Relaxed structures from a DFT study of interstitial Cr in Si2ON2 (Cmc21)

They can include metastable forms and reference structures, such as a clean host or a free molecule. Learned potentials proposed many of the starting structures, and made any amorphous part.

A periodic cell (CrN32O16Si32, charge -2, atomic moments summing to 3 μB), relaxed in r2SCAN:
81
Lattice="8.8846 -5.5009 0 -8.8846 -5.5009 0 0 -5.5009 -9.712" pbc="T T T"
O -0.006 -15.402 -9.506
O -4.448 -12.645 -9.525
O 4.435 -12.641 -9.53
O -0.009 -9.812 -9.362
N -2.488 -14.448 -8.966
N 2.476 -14.443 -8.972
N -6.94 -11.713 -8.975
N 6.928 -11.716 -8.969
N -2.508 -8.959 -8.962
N 2.492 -8.958 -8.966
N -2.015 -11.68 -8.938
N 1.998 -11.678 -8.942
Si -1.596 -11.837 -7.291
Si 1.579 -11.833 -7.295
Si -6.06 -9.1 -7.29
Si -2.899 -9.093 -7.293
Si 2.887 -9.093 -7.297
Si 6.047 -9.106 -7.284
Si -1.586 -6.347 -7.288
Si 1.578 -6.344 -7.294
O -0.008 -12.104 -7.101
O -4.476 -9.418 -7.063
O 4.462 -9.428 -7.064
O -0.003 -6.774 -7.034
N -7.01 -10.327 -6.573
N 7.001 -10.33 -6.565
N -2.493 -13.091 -6.532
N 2.479 -13.085 -6.536
N -1.982 -10.333 -6.526
N 1.961 -10.328 -6.531
N -2.526 -7.582 -6.529
N 2.524 -7.577 -6.538
O 0.005 -3.379 -5.062
Si -1.598 -10.194 -4.86
Si 1.579 -10.189 -4.864
Si -6.058 -7.478 -4.852
Si -1.23 -4.545 -4.922
Si 1.24 -4.548 -4.924
Si 6.048 -7.485 -4.847
Si -2.893 -7.409 -4.835
Si 2.881 -7.404 -4.843
O -0.01 -9.881 -4.655
O 4.47 -7.153 -4.598
O -4.481 -7.137 -4.608
Cr -0.005 -6.665 -4.428
N -1.95 -11.703 -4.105
N 1.937 -11.698 -4.109
N -6.441 -8.983 -4.119
N -2.526 -8.958 -4.115
N 6.445 -8.988 -4.115
N 2.5 -8.948 -4.12
N -1.949 -6.189 -4.095
N 1.94 -6.171 -4.116
Si -2.833 -3.649 -2.463
Si 2.819 -3.648 -2.464
Si -2.888 -9.079 -2.435
Si 2.869 -9.071 -2.442
Si -7.31 -6.35 -2.44
Si 7.298 -6.354 -2.436
Si -1.292 -6.399 -2.342
Si 1.261 -6.397 -2.347
O -0.005 -12.13 -2.179
O -4.469 -9.402 -2.196
O 4.451 -9.395 -2.211
N -1.987 -10.353 -1.68
N 1.972 -10.348 -1.684
N -6.418 -7.613 -1.695
N -2.451 -7.597 -1.688
N 2.433 -7.589 -1.695
N 6.407 -7.617 -1.691
N -1.904 -4.85 -1.679
N 1.878 -4.846 -1.685
O -0.014 -6.575 -1.208
Si -2.858 -7.441 -0.032
Si 2.844 -7.435 -0.038
Si -7.309 -4.694 -0.018
Si -1.554 -4.706 -0.009
Si 1.535 -4.703 -0.013
Si 7.296 -4.698 -0.014
Si -2.872 -1.965 -0.027
Si 2.859 -1.964 -0.031

A periodic cell (CrN64O32Si64, charge +2, atomic moments summing to 3.4 μB), relaxed in r2SCAN:
161
Lattice="-8.8846 0 9.712 8.8846 0 9.712 -8.8846 11.0019 0" pbc="T T T"
N -6.382 7.568 0.757
Si -2.883 1.907 2.434
Si -1.633 4.668 2.426
Si -6.009 7.419 2.43
Si -7.318 10.168 2.435
O -4.433 7.077 2.678
O -8.885 9.845 2.694
N -1.938 0.686 3.178
N 1.938 0.686 3.178
N -2.504 3.429 3.187
N -6.938 6.181 3.191
N -6.373 8.936 3.176
Si -1.571 0.827 4.858
Si 1.571 0.827 4.858
Si -6.034 3.572 4.854
Si -2.894 3.579 4.872
Si -7.32 6.336 4.857
Si -1.574 6.328 4.86
Si -11.758 9.083 4.852
Si -6.011 9.084 4.852
O 0 1.166 5.098
O -4.464 3.921 5.107
O -8.884 6.676 5.117
O -4.44 9.405 5.104
N -6.384 2.059 5.605
N -2.509 2.067 5.605
N 2.509 2.067 5.605
N -6.999 4.8 5.622
N -1.945 4.816 5.6
N -6.376 7.566 5.603
N -2.502 7.562 5.605
N -10.824 10.318 5.608
N -6.946 10.317 5.608
Si -6.002 1.899 7.266
Si -2.862 1.917 7.285
Si 2.861 1.917 7.285
Si -7.292 4.673 7.296
Si -1.57 4.672 7.279
Si 1.569 4.672 7.279
Si -11.772 7.438 7.269
Si -5.997 7.438 7.269
Si -2.866 7.418 7.285
Si -10.454 10.168 7.282
Si -7.316 10.168 7.282
Si -1.57 10.164 7.281
O -4.436 1.594 7.538
O 4.436 1.595 7.538
O 0 4.342 7.512
O -4.438 7.087 7.533
O -8.885 9.831 7.532
O -8.885 4.301 7.792
N -6.943 0.681 8.035
N -1.936 0.677 8.035
N 1.936 0.677 8.036
N -6.371 3.421 8.034
N -2.491 3.429 8.035
N 2.49 3.43 8.035
N -10.825 6.193 8.022
N -6.943 6.192 8.022
N -1.938 6.18 8.034
N 1.937 6.179 8.035
N -11.396 8.934 8.039
N -6.374 8.934 8.039
N -2.497 8.929 8.038
Si -7.305 0.827 9.701
Si -1.568 0.819 9.71
Si 1.569 0.819 9.71
Si 7.305 0.827 9.7
Si -5.925 3.551 9.683
Si -2.822 3.579 9.713
Si 2.821 3.579 9.713
Si 5.925 3.551 9.682
Si -1.565 6.338 9.709
Si 1.564 6.338 9.709
Si -10.48 6.372 9.684
Si -7.288 6.372 9.684
Si -14.916 9.079 9.713
Si -11.777 9.095 9.708
Si -5.992 9.095 9.708
Si -2.854 9.079 9.712
O -8.885 1.314 9.926
O 0 6.686 9.95
O 0 1.141 9.963
Cr -8.884 3.823 9.95
O -4.399 3.932 9.974
O 4.399 3.932 9.973
O -8.884 6.585 9.96
O -13.346 9.417 9.967
O -4.423 9.417 9.966
N -10.806 4.777 10.405
N -6.962 4.777 10.406
N -6.382 2.08 10.464
N -2.49 2.065 10.464
N 2.49 2.065 10.464
N 6.382 2.08 10.464
N -1.912 4.823 10.466
N 1.912 4.823 10.466
N -11.398 7.569 10.464
N -6.372 7.569 10.465
N -2.503 7.568 10.469
N -15.866 10.325 10.461
N -10.834 10.314 10.466
N -6.935 10.313 10.466
N -1.904 10.325 10.461
O -8.884 4.229 12.027
Si -6.001 1.906 12.146
Si -2.854 1.922 12.138
Si 2.855 1.922 12.138
Si -7.251 4.668 12.139
Si -1.565 4.676 12.144
Si 1.564 4.676 12.144
Si -11.756 7.431 12.144
Si -6.013 7.432 12.145
Si -2.876 7.419 12.142
Si -10.455 10.171 12.137
Si -7.315 10.171 12.137
Si -1.568 10.168 12.147
O -4.433 1.602 12.378
O 4.433 1.602 12.378
O 0 4.35 12.412
O -4.452 7.077 12.39
O -8.885 9.835 12.377
N -1.938 0.677 12.894
N 1.938 0.677 12.894
N -6.38 3.429 12.899
N -2.492 3.432 12.895
N 2.492 3.432 12.894
N -10.793 6.174 12.873
N -6.976 6.174 12.873
N -1.947 6.181 12.902
N -11.38 8.927 12.896
N -6.389 8.928 12.896
N -2.512 8.936 12.888
Si -1.567 0.819 14.565
Si 1.567 0.819 14.565
Si -5.991 3.579 14.585
Si -2.85 3.573 14.566
Si -7.31 6.328 14.573
Si -1.564 6.336 14.569
Si -11.755 9.079 14.57
Si -6.014 9.079 14.57
O 0 1.154 14.823
O -4.42 3.921 14.818
O -8.884 6.642 14.797
O -4.444 9.406 14.816
N -2.501 2.059 15.317
N -6.94 4.816 15.313
N -1.885 4.8 15.334
N -6.382 7.562 15.318
N -2.509 7.566 15.315
N -10.823 10.313 15.323
N -6.947 10.313 15.323
Si -2.883 1.899 16.978
Si -1.592 4.673 17.008
Si -6.018 7.419 16.997
Si -7.315 10.164 16.994
O -4.446 7.087 17.245
O -8.885 9.851 17.254
N -1.942 0.681 17.747
N -2.514 3.421 17.745
N -6.387 8.929 17.75

A periodic cell (CrN64O32Si64, atomic moments summing to 3.3 μB), relaxed in r2SCAN:
161
Lattice="-8.8846 0 9.712 8.8846 0 9.712 -8.8846 11.0019 0" pbc="T T T"
N -6.384 7.57 0.763
Si -2.858 1.946 2.439
Si -5.999 7.421 2.434
Si -7.315 10.173 2.435
O -4.431 7.083 2.683
O -8.886 9.845 2.679
N -1.939 0.685 3.178
N 1.941 0.681 3.182
N -2.451 3.441 3.172
N -6.936 6.183 3.19
N -6.38 8.935 3.181
Si -2.854 3.593 4.84
Si -1.54 6.326 4.843
Si -1.573 0.836 4.857
Si 1.573 0.834 4.859
Si -6.014 3.574 4.854
Si -7.312 6.332 4.86
Si -11.759 9.086 4.852
Si -6.01 9.084 4.856
O 0 1.142 5.105
O -4.441 3.896 5.075
O -8.884 6.653 5.111
O -4.44 9.405 5.1
N -6.388 2.067 5.613
N -2.496 2.079 5.611
N 2.496 2.076 5.612
N -6.96 4.81 5.618
N -1.979 4.844 5.628
N -6.386 7.572 5.612
N -2.505 7.562 5.597
N -10.833 10.323 5.61
N -6.937 10.322 5.613
Si -6.007 1.92 7.281
Si -2.862 1.931 7.282
Si 2.86 1.927 7.284
Si -7.3 4.675 7.292
Si -1.574 4.684 7.281
Si 1.574 4.682 7.282
Si -11.763 7.433 7.278
Si -6.008 7.429 7.283
Si -2.865 7.419 7.27
Si -10.459 10.178 7.284
Si -7.313 10.175 7.286
Si -1.574 10.171 7.276
O -4.437 1.604 7.533
O 4.436 1.597 7.53
O 0 4.357 7.522
O -4.44 7.098 7.528
O -8.887 9.846 7.526
O -8.887 4.33 7.641
N -6.939 0.683 8.038
N -1.941 0.686 8.039
N 1.941 0.682 8.042
N -6.379 3.43 8.049
N -2.497 3.438 8.044
N 2.491 3.433 8.046
N -10.83 6.19 8.029
N -6.937 6.184 8.039
N -1.943 6.19 8.046
N 1.945 6.187 8.048
N -11.392 8.938 8.038
N -6.383 8.933 8.043
N -2.496 8.932 8.033
Si -7.302 0.829 9.707
Si -1.575 0.825 9.713
Si 1.573 0.822 9.716
Si 7.3 0.832 9.703
Si -5.986 3.586 9.726
Si -2.856 3.584 9.715
Si 2.849 3.581 9.717
Si 5.978 3.588 9.718
Si -10.469 6.347 9.707
Si -7.309 6.346 9.715
Si -1.569 6.336 9.713
Si 1.57 6.334 9.716
Si -14.911 9.076 9.71
Si -11.771 9.081 9.713
Si -6.002 9.078 9.716
Si -2.859 9.077 9.707
O -8.886 1.271 9.93
O -8.888 6.688 9.931
O -0.001 1.143 9.964
O -4.429 3.933 9.974
O 4.422 3.928 9.973
O 0 6.669 9.966
O -13.342 9.418 9.957
O -4.429 9.411 9.957
Cr -8.896 3.81 10.142
N -10.777 4.792 10.436
N -6.381 2.071 10.466
N -2.503 2.069 10.467
N 2.5 2.066 10.47
N 6.379 2.074 10.461
N -7.007 4.787 10.455
N -1.933 4.824 10.471
N 1.926 4.821 10.473
N -11.408 7.561 10.46
N -6.364 7.557 10.464
N -2.498 7.572 10.472
N -15.86 10.319 10.46
N -10.835 10.316 10.466
N -6.935 10.314 10.469
N -1.912 10.321 10.457
Si -2.873 1.922 12.141
Si 2.874 1.922 12.143
Si -1.571 4.677 12.144
Si 1.569 4.675 12.146
Si -11.734 7.391 12.147
Si -2.882 7.424 12.143
Si -10.461 10.167 12.139
Si -7.308 10.166 12.142
Si -1.571 10.176 12.144
Si -6.025 1.942 12.154
Si -10.174 4.612 12.247
Si -6.032 7.394 12.15
Si -7.574 4.62 12.257
O -4.45 1.614 12.386
O 4.451 1.62 12.387
O -0.002 4.355 12.401
O -4.45 7.086 12.39
O -8.884 9.854 12.379
N -1.948 0.678 12.893
N 1.952 0.676 12.897
N -6.424 3.44 12.886
N -2.492 3.432 12.894
N 2.488 3.429 12.897
N -10.758 6.18 12.865
N -7 6.182 12.873
N -1.947 6.186 12.899
N -11.387 8.925 12.887
N -6.382 8.924 12.89
N -2.506 8.938 12.889
O -8.874 4.449 13.329
Si -1.573 0.823 14.564
Si 1.574 0.823 14.567
Si -6.027 3.59 14.557
Si -2.869 3.573 14.563
Si -7.341 6.327 14.561
Si -1.571 6.333 14.569
Si -11.753 9.068 14.56
Si -6.016 9.07 14.564
O 0 1.15 14.811
O -4.441 3.893 14.791
O -4.444 9.408 14.811
O -8.884 6.719 14.905
N -2.498 2.065 15.321
N -6.901 4.843 15.343
N -1.923 4.81 15.324
N -6.378 7.564 15.313
N -2.501 7.573 15.319
N -10.829 10.316 15.318
N -6.94 10.316 15.322
Si -2.881 1.92 16.988
Si -1.589 4.677 17
Si -6.019 7.418 16.986
Si -7.312 10.17 16.992
O -4.444 7.099 17.24
O -8.886 9.862 17.245
N -1.945 0.685 17.746
N -6.392 8.931 17.749
N -2.514 3.433 17.752

A periodic cell (CrN64O32Si64, charge -2, atomic moments summing to 1.9 μB), relaxed in r2SCAN:
161
Lattice="-8.8846 0 9.712 8.8846 0 9.712 -8.8846 11.0019 0" pbc="T T T"
N -6.379 7.561 0.753
Si -2.877 1.929 2.433
Si -5.995 7.419 2.42
Si -7.305 10.168 2.426
Si -1.574 4.683 2.452
O -4.423 7.092 2.673
O -8.883 9.856 2.681
N -1.95 0.679 3.179
N 1.948 0.684 3.175
N -2.52 3.438 3.186
N -6.928 6.192 3.198
N -6.368 8.935 3.183
Si -1.236 6.44 4.838
Si -1.586 0.831 4.854
Si 1.584 0.837 4.85
Si -6.024 3.58 4.862
Si -2.877 3.616 4.876
Si -7.309 6.338 4.863
Si -5.989 9.076 4.857
O -0.002 1.178 5.081
O -4.458 3.914 5.112
O -8.885 6.664 5.104
O -4.413 9.367 5.112
Cr 0.002 4.408 5.293
N -6.386 2.067 5.615
N -2.509 2.07 5.598
N 2.5 2.082 5.593
N -6.953 4.822 5.616
N -1.93 4.826 5.613
N -2.442 7.529 5.613
N -6.383 7.575 5.619
N -10.837 10.318 5.604
N -6.927 10.325 5.601
Si -5.999 1.926 7.285
Si -2.841 1.969 7.287
Si 2.836 1.977 7.282
Si -7.309 4.681 7.292
Si 1.225 4.66 7.347
Si -11.783 7.419 7.293
Si -5.987 7.423 7.288
Si -2.823 7.375 7.267
Si -10.463 10.174 7.281
Si -7.304 10.178 7.277
Si -1.579 10.165 7.287
Si -1.246 4.663 7.352
O -4.423 1.632 7.531
O 4.418 1.639 7.527
O -8.884 4.367 7.546
O -4.42 7.095 7.521
O -8.883 9.848 7.508
N -6.919 0.679 8.04
N -1.943 0.682 8.03
N 1.942 0.687 8.026
N -6.395 3.431 8.039
N -2.426 3.449 8.026
N 2.422 3.457 8.021
N -6.926 6.187 8.046
N -1.89 6.183 8.046
N 1.88 6.185 8.04
N -11.388 8.932 8.04
N -6.377 8.937 8.036
N -2.493 8.918 8.033
N -10.843 6.183 8.05
O -0.008 4.451 8.517
Si -7.307 0.823 9.709
Si -1.575 0.831 9.706
Si 1.577 0.834 9.703
Si 7.307 0.822 9.71
Si -11.76 3.576 9.713
Si -6.007 3.577 9.71
Si -2.837 3.593 9.681
Si 2.836 3.597 9.676
Si -10.461 6.326 9.724
Si -7.306 6.329 9.72
Si -1.539 6.318 9.712
Si 1.537 6.32 9.708
Si -14.907 9.06 9.701
Si -11.764 9.076 9.716
Si -6.003 9.08 9.712
Si -2.86 9.059 9.703
O -8.885 1.15 9.943
O -4.431 3.884 9.922
O 4.432 3.886 9.918
O -8.884 6.648 9.945
O 0.001 1.123 9.954
O -13.335 9.404 9.952
O -4.432 9.407 9.951
O -0.001 6.721 10.088
N -6.387 2.068 10.467
N -2.483 2.077 10.467
N 2.485 2.081 10.463
N 6.387 2.066 10.471
N -10.819 4.806 10.476
N -6.949 4.809 10.471
N -1.991 4.843 10.503
N 1.989 4.846 10.499
N -11.383 7.57 10.47
N -6.384 7.574 10.465
N -2.506 7.56 10.468
N -15.826 10.315 10.465
N -10.845 10.324 10.465
N -6.922 10.327 10.462
N -1.942 10.314 10.466
Si -6.006 1.931 12.14
Si -2.859 1.929 12.136
Si 2.86 1.934 12.133
Si -1.58 4.685 12.146
Si 1.579 4.688 12.143
Si -2.888 7.418 12.133
Si -10.463 10.174 12.139
Si -7.304 10.178 12.136
Si -1.577 10.165 12.14
Si -7.304 4.686 12.158
Si -11.721 7.409 12.162
Si -6.045 7.415 12.156
O -8.883 9.887 12.34
O -4.433 1.597 12.375
O 4.434 1.602 12.376
O 0 4.377 12.391
O -4.461 7.096 12.385
O -8.881 4.259 12.454
N -1.946 0.683 12.898
N 1.947 0.687 12.895
N -6.354 3.443 12.89
N -2.487 3.43 12.908
N 2.489 3.434 12.904
N -10.764 6.195 12.884
N -7 6.199 12.875
N -1.959 6.189 12.914
N -11.379 8.935 12.897
N -6.386 8.941 12.894
N -2.51 8.931 12.898
O -8.873 7.573 14.378
Si -7.622 6.443 14.546
Si -1.574 0.821 14.571
Si 1.574 0.823 14.569
Si -6.006 3.624 14.581
Si -2.861 3.578 14.576
Si -1.576 6.335 14.578
Si -11.711 9.029 14.587
Si -6.051 9.036 14.584
Si -2.892 9.073 14.571
O 0 1.158 14.807
O -4.426 3.917 14.826
O -4.466 9.377 14.821
N -2.498 2.065 15.33
N -6.95 4.847 15.303
N -1.931 4.819 15.331
N -6.424 7.534 15.322
N -2.507 7.569 15.335
N -10.825 10.319 15.327
N -6.942 10.321 15.325
Si -2.887 1.924 17
Si -1.574 4.678 17.006
Si -6.061 7.374 16.981
Si -7.305 10.166 16.997
O -4.465 7.091 17.243
O -8.884 9.883 17.261
N -6.389 8.921 17.743
N -1.969 0.677 17.755
N -2.487 3.429 17.754

A periodic cell (CrN64O32Si64, charge -3, atomic moments summing to 1 μB), relaxed in r2SCAN:
161
Lattice="-8.8846 0 9.712 8.8846 0 9.712 -8.8846 11.0019 0" pbc="T T T"
N -6.382 7.58 0.766
Si -2.837 1.989 2.425
Si -5.985 7.426 2.434
Si -7.303 10.184 2.419
O -8.885 9.855 2.643
O -4.42 7.101 2.664
N -1.946 0.69 3.168
N 1.945 0.691 3.168
N -2.433 3.456 3.18
N -6.925 6.189 3.192
N -6.38 8.94 3.181
Si -1.578 0.838 4.843
Si 1.578 0.839 4.843
Si -2.837 3.598 4.825
Si -6.008 3.578 4.856
Si -7.306 6.328 4.869
Si -1.526 6.308 4.85
Si -11.767 9.079 4.858
Si -6.002 9.08 4.858
O 0 1.12 5.092
O -4.434 3.881 5.077
O -8.884 6.653 5.081
O -4.43 9.405 5.094
N -6.387 2.066 5.61
N -2.482 2.08 5.613
N 2.481 2.081 5.613
N -6.95 4.808 5.611
N -6.384 7.575 5.609
N -2.502 7.558 5.613
N -10.85 10.33 5.603
N -6.919 10.331 5.603
N -2.002 4.847 5.657
Si -6.005 1.938 7.286
Si -2.857 1.932 7.279
Si 2.857 1.933 7.279
Si -10.455 4.684 7.306
Si -7.314 4.684 7.305
Si -1.581 4.692 7.292
Si 1.581 4.693 7.291
Si -11.711 7.407 7.308
Si -6.058 7.407 7.307
Si -2.893 7.419 7.275
Si -10.466 10.176 7.278
Si -7.303 10.176 7.278
Si -1.58 10.17 7.284
O -4.431 1.599 7.515
O 4.431 1.599 7.515
O 0 4.395 7.542
O -4.466 7.101 7.528
O -8.884 9.898 7.473
O -8.884 4.24 7.555
N -6.934 0.686 8.031
N -1.948 0.683 8.04
N 1.949 0.684 8.04
N -6.35 3.447 8.028
N -10.752 6.197 8.011
N -7.016 6.197 8.011
N -11.379 8.94 8.036
N -6.39 8.941 8.035
N -2.513 8.934 8.041
N -2.472 3.427 8.053
N 2.473 3.429 8.052
N -1.965 6.193 8.064
N 1.964 6.194 8.064
O -8.884 7.557 9.497
Si -1.573 0.821 9.712
Si 1.574 0.822 9.712
Si 7.295 0.85 9.707
Si -7.296 0.851 9.707
Si -2.847 3.575 9.719
Si 2.848 3.577 9.719
Si -11.768 3.653 9.725
Si -6.001 3.654 9.724
Si -1.576 6.342 9.725
Si 1.576 6.342 9.725
Si -10.119 6.398 9.708
Si -7.648 6.398 9.708
Si -11.703 9.027 9.73
Si -6.065 9.028 9.729
Si -14.87 9.082 9.713
Si -2.899 9.081 9.713
O -8.885 1.179 9.934
O 0 1.161 9.942
O -4.406 3.895 9.956
O 4.406 3.897 9.955
O 0 6.676 9.959
O -13.294 9.375 9.961
O -4.474 9.376 9.96
Cr -8.884 4.396 10.294
N -6.384 2.096 10.448
N 6.382 2.094 10.448
N -10.914 4.896 10.447
N -6.854 4.897 10.446
N -2.483 2.067 10.476
N 2.484 2.068 10.475
N -1.922 4.822 10.476
N 1.922 4.822 10.476
N -11.32 7.543 10.47
N -6.448 7.544 10.469
N -2.504 7.579 10.478
N -15.808 10.332 10.456
N -10.825 10.325 10.469
N -6.944 10.325 10.469
N -1.961 10.331 10.456
Si -2.887 1.925 12.141
Si 2.887 1.926 12.141
Si -6.048 1.99 12.137
Si -11.7 7.366 12.118
Si -6.069 7.367 12.118
Si -2.9 7.425 12.147
Si -10.465 10.162 12.141
Si -7.304 10.163 12.141
Si -1.582 10.183 12.131
Si -10.101 4.653 12.197
Si -7.669 4.654 12.198
Si -1.575 4.683 12.153
Si 1.574 4.683 12.153
O -4.464 1.632 12.374
O 4.464 1.632 12.375
O 0 4.37 12.412
O -4.465 7.101 12.378
O -8.884 9.887 12.405
N -1.969 0.677 12.897
N 1.968 0.678 12.897
N -2.491 3.431 12.896
N 2.492 3.432 12.895
N -6.45 3.457 12.891
N -10.778 6.184 12.91
N -6.992 6.184 12.91
N -1.96 6.189 12.904
N -11.377 8.919 12.889
N -6.392 8.92 12.889
N -2.505 8.939 12.893
O -8.885 4.498 13.439
Si -6.048 3.599 14.537
Si -1.579 0.821 14.564
Si 1.579 0.821 14.564
Si -2.876 3.577 14.569
Si -7.359 6.309 14.563
Si -1.578 6.328 14.581
Si -11.742 9.053 14.558
Si -6.027 9.054 14.558
O 0 1.147 14.796
O -4.45 3.88 14.789
O -4.454 9.405 14.806
O -8.885 6.737 14.976
N -2.497 2.065 15.323
N -1.934 4.807 15.323
N -6.383 7.559 15.325
N -2.501 7.574 15.322
N -10.827 10.313 15.322
N -6.942 10.314 15.322
N -6.882 4.848 15.369
Si -2.88 1.938 16.999
Si -5.992 7.42 16.987
Si -7.305 10.171 16.997
O -4.419 7.101 17.24
O -8.885 9.861 17.249
N -1.952 0.685 17.743
N -2.533 3.446 17.74
N -6.371 8.935 17.753

A periodic cell (CrN64O32Si64, charge -1, atomic moments summing to 3.9 μB), relaxed in r2SCAN:
161
Lattice="-8.8846 0 9.712 8.8846 0 9.712 -8.8846 11.0019 0" pbc="T T T"
N -6.375 7.57 0.766
Si -2.847 1.963 2.444
Si -5.987 7.42 2.436
Si -7.311 10.173 2.433
O -4.42 7.083 2.684
O -8.885 9.842 2.676
N -1.941 0.683 3.178
N 1.941 0.683 3.178
N -2.435 3.443 3.194
N -6.93 6.187 3.19
N -6.372 8.936 3.181
Si -2.847 3.594 4.85
Si -1.574 0.835 4.856
Si 1.575 0.835 4.856
Si -6.01 3.574 4.854
Si -7.308 6.33 4.861
Si -1.521 6.314 4.857
Si -11.766 9.084 4.857
Si -6.003 9.084 4.857
O 0 1.129 5.105
O -4.438 3.881 5.081
O -8.884 6.65 5.102
O -4.433 9.409 5.1
N -6.387 2.066 5.614
N -2.486 2.076 5.621
N 2.487 2.076 5.62
N -6.939 4.816 5.612
N -6.383 7.575 5.609
N -2.503 7.558 5.603
N -10.839 10.324 5.611
N -6.93 10.324 5.611
N -2.009 4.854 5.658
Si -6.002 1.927 7.284
Si -2.858 1.928 7.289
Si 2.858 1.929 7.289
Si -7.303 4.677 7.288
Si -1.578 4.686 7.294
Si 1.578 4.685 7.294
Si -11.755 7.426 7.284
Si -6.014 7.426 7.284
Si -2.866 7.417 7.273
Si -10.46 10.173 7.283
Si -7.309 10.173 7.283
Si -1.575 10.169 7.279
O -4.432 1.594 7.53
O 4.433 1.594 7.53
O -8.885 4.328 7.544
O 0 4.367 7.531
O -4.441 7.103 7.531
O -8.885 9.846 7.517
N -6.934 0.681 8.034
N -1.939 0.679 8.043
N 1.939 0.679 8.043
N -6.367 3.436 8.038
N -10.819 6.193 8.026
N -6.95 6.193 8.026
N -11.388 8.936 8.042
N -6.381 8.937 8.042
N -2.496 8.93 8.04
N -2.486 3.43 8.055
N 2.486 3.43 8.055
N -1.946 6.191 8.062
N 1.946 6.191 8.061
Si -7.286 0.827 9.704
Si -1.573 0.822 9.718
Si 1.574 0.822 9.717
Si 7.286 0.827 9.704
Si -11.773 3.613 9.726
Si -5.996 3.613 9.727
Si -2.854 3.577 9.723
Si 2.854 3.577 9.722
Si -10.457 6.318 9.717
Si -7.312 6.318 9.717
Si -1.571 6.334 9.728
Si 1.571 6.334 9.727
Si -14.902 9.075 9.712
Si -11.759 9.069 9.72
Si -6.01 9.069 9.719
Si -2.867 9.075 9.712
O -8.885 1.242 9.932
O -8.885 6.695 9.921
O 0.001 1.146 9.966
O -4.421 3.911 9.972
O 4.421 3.911 9.971
O 0 6.671 9.979
O -13.333 9.414 9.959
O -4.436 9.414 9.958
Cr -8.885 3.479 10.381
N -10.802 4.81 10.445
N -6.968 4.81 10.445
N -6.372 2.071 10.46
N -2.497 2.062 10.475
N 2.498 2.062 10.475
N 6.371 2.07 10.46
N -1.928 4.818 10.478
N 1.928 4.817 10.478
N -11.391 7.56 10.465
N -6.378 7.56 10.465
N -2.509 7.57 10.478
N -15.847 10.318 10.461
N -10.831 10.315 10.468
N -6.937 10.314 10.468
N -1.922 10.318 10.46
Si -2.881 1.924 12.146
Si 2.882 1.924 12.146
Si -11.714 7.377 12.15
Si -6.055 7.377 12.15
Si -2.898 7.42 12.148
Si -10.463 10.165 12.142
Si -7.306 10.165 12.142
Si -1.574 10.172 12.145
Si -6.037 1.964 12.156
Si -1.571 4.678 12.152
Si 1.572 4.678 12.152
Si -10.091 4.601 12.297
Si -7.678 4.601 12.297
O -4.458 1.63 12.394
O 4.458 1.629 12.394
O 0 4.362 12.412
O -4.465 7.083 12.396
O -8.884 9.864 12.383
N -1.961 0.675 12.896
N 1.961 0.675 12.896
N -6.449 3.443 12.906
N -2.49 3.43 12.898
N 2.49 3.43 12.897
N -10.739 6.184 12.885
N -7.031 6.184 12.885
N -1.955 6.188 12.902
N -11.378 8.919 12.891
N -6.391 8.919 12.891
N -2.513 8.936 12.893
O -8.885 4.507 13.542
Si -1.576 0.824 14.566
Si 1.576 0.824 14.566
Si -6.037 3.594 14.562
Si -2.874 3.575 14.567
Si -7.364 6.314 14.57
Si -1.575 6.33 14.573
Si -11.746 9.062 14.563
Si -6.023 9.062 14.564
O 0 1.149 14.802
O -4.446 3.881 14.793
O -4.452 9.409 14.812
O -8.885 6.756 14.975
N -2.497 2.066 15.326
N -1.945 4.816 15.324
N -6.382 7.558 15.315
N -2.501 7.575 15.321
N -10.825 10.316 15.32
N -6.944 10.315 15.32
N -6.876 4.853 15.37
Si -2.882 1.927 16.995
Si -1.582 4.676 17
Si -6.019 7.417 16.985
Si -7.31 10.169 16.992
O -4.443 7.103 17.243
O -8.885 9.865 17.25
N -1.951 0.682 17.746
N -2.518 3.436 17.75
N -6.389 8.931 17.752
